Cubic PbSi5N8 from first principles

PbSi5N8 was derived from GeSi5N8 (F-43m; itself made from Si3N4 by substitution) by replacing Ge by Pb.

Method
PBEsol: plane-wave DFT (ABINIT), gave the structure
HSE06@PBE: hybrid DFT (GPAW), at the PBEsol geometry
PET-OMAD-S: machine-learned potential, relaxed for itself

Computing times, on virtual CPUs of a shared server
Method | k-points | One run
PBEsol (ABINIT) | 5×5×5 | not given
GLLB-SC (GPAW) | 5×5×5 | 83 s on 2 CPUs
HSE06@PBE (GPAW) | 3×3×3 | 3.1 min on 2 CPUs
PET-OMAD-S | n/a | under 1 s on 1 CPU
One run is the wall time to compute the 14-atom cell from scratch, at fixed geometry with those k-points, plus any analysis of its bands, orbitals and charges, which differs between methods.

The HSE06@PBE k-mesh misses a band edge, which was reached by a step of 0.16 eV along the PBEsol bands. Spin-orbit coupling is left out of the properties listed below, though the crystal holds Pb.

Structure
The crystal is cubic (F-43m). Its primitive cell in extended XYZ format, in Å:
14
Lattice="-4.0288 0 4.0288 0 4.0288 4.0288 -4.0288 4.0288 0" pbc="T T T"
N -5.098 5.098 6.989
N -4.873 3.184 4.873
N -3.184 4.873 4.873
N -3.184 3.184 3.184
N -6.989 5.098 5.098
N -6.989 6.989 6.989
N -4.873 4.873 3.184
N -5.098 6.989 5.098
Si -5.026 3.032 3.032
Si -5.026 5.026 5.026
Si -3.032 5.026 3.032
Si -3.032 3.032 5.026
Si 0 0 0
Pb -2.014 2.014 2.014

Stability
At 0 K, PET-OMAD-S finds no imaginary vibration at the zone centre.

Properties
Property | Method and value
Band gap (eV) | PBEsol gives 2.27, HSE06@PBE gives 3.61
Formation energy (eV/atom) | PBEsol gives −0.721, PET-OMAD-S gives −0.705
Volume per atom (Å³) | PBEsol gives 9.34, PET-OMAD-S gives 9.34
Bulk modulus (GPa) | PET-OMAD-S gives 275

In PBEsol the gap is indirect; the valence edge is mainly N p; the conduction edge is mainly Pb s, N p and N s. The tight-binding model GFN1-xTB disagrees on the bulk modulus, giving 201 GPa.